Relaxed structures: TaN

In strained TaN, one Ta atom in 18 was replaced by Nb or W. All runs used one cell of 36 atoms, in which the atoms and the lattice normal to the strained plane relaxed.

TaN (P-6m2), under -2.4% of biaxial strain in the (0001) plane, relaxed in PBEsol:
{"group": "P-6m2", "cell": {"a": 2.854, "c": 2.898}, "sites": [["N", "1e", "2/3", "1/3", 0], ["Ta", "1b", 0, 0, 0.5]]}

Nb substituting for Ta in TaN (P-6m2), under -2.4% of biaxial strain in the (0001) plane, 1 in 18, relaxed in PBEsol:
{"group": "R3m", "cell": {"a": 8.561, "c": 17.386}, "sites": [["N", "9b", 0.11, 0.555, 0.6665], ["N", "9b", 0.11, 0.555, 0.8335], ["N", "9b", 0.1111, 0.5555, 0.5], ["N", "9b", 0.1111, 0.5555, 0.3334], ["N", "9b", 0.1111, 0.5555, 0.1666], ["N", "9b", 0.1111, 0.5555, 0], ["Nb", "3a", 0, 0, 0.0833], ["Ta", "3a", 0, 0, 0.2498], ["Ta", "3a", 0, 0, 0.4166], ["Ta", "3a", 0, 0, 0.5833], ["Ta", "3a", 0, 0, 0.7501], ["Ta", "3a", 0, 0, 0.9169], ["Ta", "18c", 0, 0.3333, "7/12"], ["Ta", "18c", 0, 0.3337, 0.75]]}

W substituting for Ta in TaN (P-6m2), under -2.4% of biaxial strain in the (0001) plane, 1 in 18, relaxed in PBEsol:
{"group": "R3m", "cell": {"a": 8.561, "c": 17.355}, "sites": [["N", "9b", 0.1103, 0.2207, 0.1659], ["N", "9b", 0.1104, 0.2208, 0.0008], ["N", "9b", 0.1104, 0.5552, 0.1663], ["N", "9b", 0.1107, 0.5554, 0.0003], ["N", "9b", 0.1109, 0.5555, 0.3334], ["N", "9b", 0.1111, 0.2221, 0.8333], ["Ta", "3a", 0, 0, 0.2502], ["Ta", "3a", 0, 0, 0.4167], ["Ta", "3a", 0, 0, 0.5831], ["Ta", "3a", 0, 0, 0.7499], ["Ta", "3a", 0, 0, 0.9167], ["Ta", "18c", 0.0001, 0.3326, 0.0833], ["Ta", "18c", 0.0003, 0.3335, 0.5833], ["W", "3a", 0, 0, 0.0834]]}
